Relaxed structures from a DFT study of La on Ga's site in Ga2O3 (C2/m); octahedral Ga site, neutral

They can include metastable forms, forms that only their symmetry keeps from distorting, and reference structures, such as a clean host or a free molecule. Many lattices were held, and may come from another functional.

A supercell with the defect (35 Ga, 1 La and 54 O atoms), relaxed in r2SCAN:
90
Lattice="0 9.1397 0 7.5287 4.5699 -5.651 -10.8849 0 -5.6579" pbc="T T T"
O -3.679 6.116 -9.916
O -3.659 9.14 -9.907
O -3.679 12.164 -9.917
Ga -2.731 4.57 -9.67
Ga -2.649 7.621 -9.638
Ga -2.649 10.659 -9.639
O -5.93 4.571 -9.092
O -5.942 7.611 -9.097
O 0.277 9.14 -9.11
O -5.941 10.671 -9.097
O 0.062 6.438 -8.917
O 0.068 11.844 -8.917
O -2.133 4.569 -7.911
O -2.254 7.64 -7.852
O -2.252 10.639 -7.853
Ga -5.445 4.571 -7.322
Ga -5.441 7.582 -7.336
Ga 0.715 9.14 -7.339
Ga -5.442 10.7 -7.336
O 1.68 4.572 -7.239
Ga 0.715 6.173 -7.23
Ga 0.718 12.109 -7.229
O -4.426 3.067 -7.036
O -4.426 6.074 -7.037
O 1.747 7.655 -6.963
O -4.525 9.141 -6.954
O 1.747 10.626 -6.962
Ga -8.716 1.537 -6.724
Ga -2.514 3.053 -6.732
Ga -8.727 4.569 -6.704
Ga 3.614 4.569 -6.698
Ga -2.514 6.086 -6.732
Ga -8.715 7.6 -6.724
Ga 3.635 7.641 -6.661
Ga -2.569 9.14 -6.686
Ga 3.635 10.636 -6.662
O -6.818 1.713 -6.095
O -6.817 7.428 -6.094
O -0.629 3.061 -5.983
O -6.782 4.57 -6.018
O 5.501 4.57 -5.984
O -0.628 6.077 -5.982
O 5.498 7.626 -5.973
O -0.622 9.139 -6.034
O 5.498 10.653 -5.973
O -9.015 9.14 -5.4
O -8.88 3.074 -5.319
O -2.706 4.569 -5.318
O -8.88 6.067 -5.319
O 3.415 6.07 -5.293
O -2.627 7.576 -5.338
O 3.456 9.14 -5.27
O -2.628 10.702 -5.338
O 3.414 12.211 -5.294
Ga -6.944 3.108 -4.639
Ga -0.84 4.57 -4.594
Ga -6.943 6.033 -4.639
Ga 5.308 6.093 -4.597
Ga -0.779 7.622 -4.624
Ga 5.338 9.141 -4.574
Ga -0.779 10.658 -4.625
Ga 5.308 12.188 -4.598
O 1.085 4.569 -4.353
La -6.817 9.142 -4.37
O 1.107 7.621 -4.267
O 1.107 10.657 -4.267
O -4.992 3.001 -4.247
O -4.991 6.131 -4.248
O -4.592 9.136 -4.187
Ga 2.079 3.058 -3.988
Ga -4.042 4.566 -3.988
Ga 2.08 6.081 -3.989
Ga 2.115 9.139 -3.974
Ga -3.807 1.6 -3.92
Ga -3.807 7.532 -3.921
O -1.206 3.037 -3.453
O -1.208 6.104 -3.453
O -1.195 9.14 -3.463
O 2.506 3.07 -2.22
O -3.532 4.568 -2.21
O 2.507 6.068 -2.22
O 2.581 9.138 -2.203
O -3.476 1.556 -2.129
O -3.476 7.58 -2.129
Ga -0.74 3.047 -1.672
Ga -0.74 6.093 -1.672
Ga -0.72 9.14 -1.676
O 0.262 1.533 -1.417
O 0.251 4.571 -1.403
O 0.263 7.608 -1.418

A supercell with the defect (63 Ga, 1 La and 96 O atoms), relaxed in r2SCAN:
160
Lattice="0 -12.1863 0 10.8849 0 5.6579 -2.7817 -6.0931 11.3065" pbc="T T T"
O -0.32 -10.631 1.389
O -0.289 -7.611 1.39
O -0.289 -4.576 1.39
O -0.32 -1.555 1.389
Ga 0.607 -12.186 1.644
Ga 0.717 -9.131 1.675
Ga 0.715 -6.093 1.669
Ga 0.717 -3.056 1.675
O 3.601 -7.55 2.208
O 3.6 -4.636 2.208
O 3.435 -10.278 2.412
O 3.436 -1.907 2.412
O 1.218 -12.186 3.404
O 1.178 -6.093 3.449
O 1.117 -9.128 3.465
O 1.117 -3.058 3.465
Ga 4.055 -7.6 3.981
Ga 4.055 -4.585 3.981
O 5.002 -12.185 4.087
Ga 4.056 -10.566 4.11
Ga 4.057 -1.618 4.109
O 5.065 -6.093 4.292
O 5.091 -9.083 4.36
O 5.091 -3.102 4.36
Ga 0.822 -13.706 4.594
Ga 6.964 -12.186 4.607
Ga 0.822 -10.666 4.594
Ga 6.986 -9.108 4.642
Ga 0.817 -7.611 4.612
Ga 6.97 -6.093 4.619
Ga 0.817 -4.574 4.612
Ga 6.985 -3.079 4.643
O 2.695 -13.71 5.349
O 8.856 -12.186 5.312
O 2.695 -10.663 5.349
O 8.856 -9.127 5.321
O 2.715 -7.623 5.291
O 8.85 -6.093 5.311
O 2.715 -4.563 5.291
O 8.856 -3.06 5.321
O 0.647 -12.186 5.999
O 6.771 -10.682 6.013
O 0.65 -9.14 6.018
O 6.803 -7.607 6.028
O 0.663 -6.093 6.011
O 6.803 -4.58 6.028
O 0.65 -3.046 6.018
O 6.771 -1.504 6.014
Ga 2.518 -12.187 6.737
Ga 8.666 -10.658 6.705
Ga 2.525 -9.138 6.722
Ga 8.693 -7.611 6.719
Ga 2.552 -6.093 6.691
Ga 8.693 -4.575 6.719
Ga 2.526 -3.049 6.722
Ga 8.666 -1.529 6.705
O -1.692 -13.705 7.016
O 4.453 -12.187 6.979
O -1.691 -10.667 7.016
O -1.665 -7.608 7.032
O 4.453 -6.093 7.031
O -1.664 -4.578 7.032
O 4.444 -9.146 7.051
O 4.445 -3.04 7.051
Ga -0.693 -15.223 7.312
Ga 5.446 -13.706 7.333
Ga -0.696 -12.186 7.313
Ga 5.445 -10.667 7.333
Ga -0.693 -9.149 7.312
Ga 5.448 -7.619 7.314
Ga -0.657 -6.093 7.334
Ga 5.448 -4.568 7.314
O 2.173 -13.71 7.886
O 8.327 -12.187 7.863
O 2.173 -10.663 7.886
O 8.307 -9.138 7.869
O 2.19 -7.611 7.859
O 8.328 -6.093 7.871
O 2.19 -4.575 7.859
O 8.307 -3.049 7.869
O -0.256 -15.21 9.086
O 5.938 -13.697 9.096
O -0.231 -12.186 9.09
O 5.937 -10.675 9.096
O -0.256 -9.162 9.086
O 5.917 -7.608 9.087
O -0.185 -6.093 9.107
O 5.917 -4.578 9.087
Ga 8.784 -12.186 9.641
Ga 8.825 -9.147 9.631
Ga 2.66 -7.642 9.634
Ga 8.804 -6.093 9.639
Ga 2.66 -4.544 9.634
Ga 8.825 -3.039 9.631
Ga 2.672 -13.711 9.652
Ga 2.672 -10.662 9.652
O 3.681 -15.223 9.928
O 9.803 -13.692 9.924
O 3.671 -12.186 9.91
O 9.803 -10.68 9.924
O 3.681 -9.149 9.928
O 9.792 -7.613 9.944
O 9.792 -4.573 9.944
O 3.619 -6.093 9.964
Ga -0.599 -16.737 10.245
Ga 5.598 -15.228 10.242
Ga 5.597 -9.144 10.242
Ga -0.599 -7.635 10.245
Ga -0.602 -13.702 10.252
Ga 5.571 -12.186 10.272
Ga -0.601 -10.67 10.252
Ga 5.561 -6.093 10.254
O 1.297 -16.575 10.888
O 7.492 -15.213 10.939
O 1.327 -13.677 10.948
O 7.458 -12.186 10.95
O 1.327 -10.696 10.949
O 7.492 -9.16 10.938
O 1.297 -7.798 10.888
O 7.472 -6.093 10.942
O -0.751 -12.186 11.646
O 5.475 -7.659 11.618
O -0.921 -6.093 11.569
O 5.475 -4.528 11.618
O -0.76 -15.196 11.652
O 5.406 -13.708 11.657
O 5.406 -10.665 11.657
O -0.76 -9.177 11.652
Ga 1.165 -15.133 12.341
Ga 7.289 -13.709 12.346
Ga 1.17 -12.186 12.329
Ga 7.289 -10.664 12.346
Ga 1.165 -9.238 12.342
Ga 7.335 -7.616 12.327
Ga 7.335 -4.571 12.327
La 1.232 -6.092 12.646
O 3.108 -15.258 12.719
O 3.094 -12.187 12.669
O 3.108 -9.117 12.719
O 3.474 -6.095 12.737
Ga 4.272 -16.683 13.023
Ga 4.082 -13.706 12.983
Ga 4.082 -10.669 12.983
Ga 4.273 -7.693 13.023
O 6.912 -15.241 13.498
O 6.921 -12.186 13.504
O 6.912 -9.132 13.498
O 6.915 -6.093 13.496
O 4.593 -16.723 14.821
O 4.564 -13.7 14.759
O 4.563 -10.673 14.759
O 4.593 -7.65 14.821
Ga 7.38 -15.227 15.281
Ga 7.378 -12.186 15.284
Ga 7.38 -9.145 15.281
Ga 7.393 -6.093 15.281
O 8.377 -16.745 15.546
O 8.377 -7.627 15.546
O 8.373 -13.705 15.57
O 8.373 -10.667 15.57

A supercell with the defect (35 Ga, 1 La and 54 O atoms), relaxed in HSE06:
90
Lattice="0 9.1259 0 7.529 4.563 -5.6313 -10.8985 0 -5.6559" pbc="T T T"
O -3.686 6.107 -9.904
O -3.666 9.126 -9.895
O -3.686 12.144 -9.904
Ga -2.75 4.563 -9.657
Ga -2.665 7.61 -9.625
Ga -2.665 10.642 -9.625
O -5.915 4.563 -9.073
O -5.929 7.599 -9.079
O 0.301 9.127 -9.085
O -5.928 10.654 -9.079
O 0.086 6.427 -8.893
O 0.092 11.827 -8.893
O -2.157 4.563 -7.902
O -2.27 7.627 -7.843
O -2.269 10.626 -7.844
Ga -5.44 4.564 -7.306
Ga -5.44 7.571 -7.322
Ga 0.727 9.126 -7.317
Ga -5.44 10.683 -7.321
O 1.675 4.564 -7.207
Ga 0.723 6.163 -7.208
Ga 0.725 12.09 -7.207
O -4.432 3.061 -7.022
O -4.432 6.066 -7.023
O 1.748 7.641 -6.94
O -4.528 9.127 -6.947
O 1.748 10.611 -6.939
Ga -8.725 1.537 -6.724
Ga -2.517 3.048 -6.722
Ga -8.736 4.563 -6.698
Ga 3.618 4.562 -6.683
Ga -2.517 6.078 -6.722
Ga -8.725 7.589 -6.723
Ga 3.637 7.628 -6.65
Ga -2.566 9.126 -6.68
Ga 3.638 10.622 -6.65
O -6.824 1.709 -6.095
O -6.823 7.418 -6.094
O -0.63 3.054 -5.978
O -6.786 4.563 -6.017
O 5.504 4.563 -5.975
O -0.63 6.07 -5.977
O 5.498 7.614 -5.966
O -0.62 9.126 -6.031
O 5.498 10.638 -5.966
O -9.026 9.126 -5.393
O -8.885 3.07 -5.306
O -2.701 4.562 -5.303
O -8.885 6.057 -5.306
O 3.421 6.059 -5.269
O -2.625 7.568 -5.318
O -2.626 10.683 -5.318
O 3.421 12.193 -5.269
O 3.461 9.126 -5.248
Ga -6.945 3.105 -4.632
Ga -0.835 4.563 -4.583
Ga -6.943 6.022 -4.632
Ga 5.313 6.084 -4.579
Ga -0.777 7.61 -4.61
Ga 5.342 9.126 -4.558
Ga -0.776 10.642 -4.611
Ga 5.313 12.169 -4.58
La -6.842 9.127 -4.374
O -4.986 3.001 -4.25
O 1.091 4.562 -4.342
O -4.985 6.12 -4.251
O 1.111 7.608 -4.26
O 1.112 10.642 -4.259
O -4.617 9.123 -4.19
Ga 2.078 3.054 -3.981
Ga -4.045 4.56 -3.988
Ga 2.078 6.072 -3.982
Ga 2.11 9.125 -3.972
Ga -3.826 1.591 -3.925
Ga -3.826 7.53 -3.925
O -1.171 9.126 -3.452
O -1.182 3.035 -3.441
O -1.183 6.092 -3.441
O 2.495 3.067 -2.216
O -3.548 4.562 -2.214
O 2.495 6.058 -2.216
O 2.567 9.125 -2.203
O -3.498 1.552 -2.137
O -3.498 7.572 -2.137
Ga -0.727 3.043 -1.665
Ga -0.727 6.084 -1.665
Ga -0.706 9.126 -1.668
O 0.265 1.531 -1.408
O 0.254 4.564 -1.391
O 0.265 7.596 -1.409

A supercell with the defect (35 Ga, 1 La and 54 O atoms), relaxed in PBEsol:
90
Lattice="0 9.148 0 7.5225 4.574 -5.6366 -10.8866 0 -5.6577" pbc="T T T"
O -3.68 6.122 -9.903
O -3.658 9.148 -9.898
O -3.68 12.173 -9.903
Ga -2.74 4.574 -9.659
Ga -2.652 7.628 -9.627
Ga -2.652 10.668 -9.627
O -5.935 4.575 -9.082
O -5.95 7.618 -9.086
O 0.271 9.149 -9.097
O -5.949 10.681 -9.086
O 0.052 6.445 -8.9
O 0.06 11.854 -8.9
O -2.124 4.573 -7.905
O -2.246 7.647 -7.844
O -2.244 10.65 -7.845
Ga -5.437 4.575 -7.315
Ga -5.437 7.591 -7.328
Ga 0.72 9.149 -7.329
Ga -5.437 10.708 -7.328
O 1.678 4.576 -7.239
Ga 0.719 6.179 -7.218
Ga 0.721 12.119 -7.217
O -4.425 3.069 -7.028
O -4.425 6.082 -7.029
O 1.748 7.661 -6.951
O -4.519 9.15 -6.958
O 1.749 10.636 -6.95
Ga -8.71 1.539 -6.724
Ga -2.511 3.056 -6.729
Ga -8.72 4.574 -6.704
Ga 3.614 4.573 -6.689
Ga -2.511 6.092 -6.729
Ga -8.71 7.608 -6.724
Ga 3.637 7.646 -6.655
Ga -2.566 9.148 -6.684
Ga 3.638 10.647 -6.656
O -6.812 1.704 -6.084
O -6.811 7.445 -6.083
O -0.626 3.063 -5.973
O -6.777 4.574 -6.014
O 5.502 4.574 -5.97
O -0.626 6.082 -5.972
O 5.499 7.632 -5.96
O -0.619 9.147 -6.025
O 5.499 10.663 -5.96
O -9.013 9.149 -5.4
O -8.874 3.075 -5.318
O -2.702 4.574 -5.316
O -8.873 6.075 -5.318
O 3.415 6.076 -5.285
O -2.626 7.585 -5.332
O 3.457 9.148 -5.261
O -2.627 10.709 -5.332
O 3.414 12.222 -5.286
Ga -6.936 3.109 -4.633
Ga -0.838 4.574 -4.583
Ga -6.934 6.041 -4.633
Ga 5.308 6.099 -4.583
Ga -0.777 7.63 -4.614
Ga 5.338 9.149 -4.558
Ga -0.777 10.667 -4.614
Ga 5.308 12.199 -4.583
O 1.09 4.573 -4.351
La -6.838 9.15 -4.357
O 1.11 7.628 -4.257
O 1.11 10.666 -4.257
O -4.986 3.006 -4.242
O -4.984 6.134 -4.243
O -4.614 9.143 -4.2
Ga 2.079 3.061 -3.981
Ga -4.037 4.57 -3.984
Ga 2.08 6.086 -3.981
Ga 2.115 9.147 -3.967
Ga -3.817 1.593 -3.922
Ga -3.815 7.546 -3.923
O -1.197 9.149 -3.457
O -1.21 3.041 -3.447
O -1.211 6.109 -3.447
O 2.52 3.072 -2.216
O -3.516 4.572 -2.211
O 2.521 6.074 -2.216
O 2.594 9.147 -2.198
O -3.465 1.553 -2.134
O -3.465 7.59 -2.134
Ga -0.73 3.051 -1.671
Ga -0.73 6.099 -1.671
Ga -0.71 9.149 -1.673
O 0.268 1.535 -1.415
O 0.258 4.575 -1.405
O 0.269 7.615 -1.416
